Crystal record: Ba2Li (I4/mcm)

Ba2Li was derived from Ba2Zn (I4/mcm) by replacing Zn by Li.

Our DFT code relaxed the cell in PBEsol, with our DFT code's soft PAW datasets, plane waves to 420 eV, Gaussian smearing of 0.1 eV. A copy was also relaxed with the hybrid HSE06 (our DFT code).

Computing times, on virtual CPUs of a shared AMD EPYC server
Method | k-points | One run
PBEsol (our DFT code) | 7×7×7 | 29 s on 1 CPU
r2SCAN (our DFT code) | 7×7×7 | 49 s on 1 CPU
OFR2 (VASP) | 7×7×7 | not given
HSE06 (our DFT code) | 6×6×6 | 42 s on 6 CPUs
One run is the wall time to compute the 6-atom cell from scratch, at fixed geometry with those k-points, plus any analysis of its bands, orbitals and charges, which differs between methods.

The plasma energy is the unscreened one, from the bands' slopes on the Fermi surface, which was sampled on a fine grid of its own, and not on the k-mesh. It is not the plasmon's energy, which is shifted by transitions between bands. Among metals that have been measured, Drude fits to optical data mostly come within 10% of such values for simple and noble metals. They are up to about 40% lower for transition metals and their compounds, and lower still for strongly correlated ones. The mean over directions is a root mean square. The resistivity is only the part that phonons cause in a perfect, ordered crystal, by the Boltzmann equation with harmonic phonons and no thermal expansion. ABINIT's is scaled to our DFT code's PBEsol plasma energy. In tests, half of 74 compounds measured 1.1 to 2 times r2SCAN's value, or 1.2 to 2.1 times PBEsol's, in part from their defects. A quarter measured more, carbides often several times as much, and a few about a third less than was computed. With a mean free path under about 3 nm a real metal's resistivity begins to saturate. That is left out, and may be why PBEsol puts titanium's and vanadium's about 25% high. The mean over directions is the inverse of the mean conductivity, and is near a polycrystal's value. HSE06 tends to make a metal's bands too wide and its moments too large, so a GGA is often nearer to measurement.

The crystal is tetragonal, I4/mcm (No. 140), with a = 8.882 Å, c = 7.174 Å. Its sites are Li 4a (0, 0, 1/4); Ba 8h (0.165, 0.335, 0).

At 0 K, PBEsol finds no imaginary vibration in a supercell of 48 atoms, though r2SCAN in our DFT code finds it unstable, with imaginary vibration at the zone centre (down to 29i cm⁻¹). In PBEsol it is unstable against its elements.

Property | PBEsol | HSE06
Formation energy (eV/atom) | 0.035 | 0.026
Volume per atom (Å³) | 47.16 | 53.66
Resistivity from phonons at 300 K (mean over directions), in μΩ cm | 170 | n/a
Drude plasma energy (mean over directions), in eV | 2.24 | n/a

It has no band gap in PBEsol. It has none in HSE06 either. In ABINIT, PBEsol gives a resistivity from phonons at 300 K (mean over directions) of 185 μΩ cm.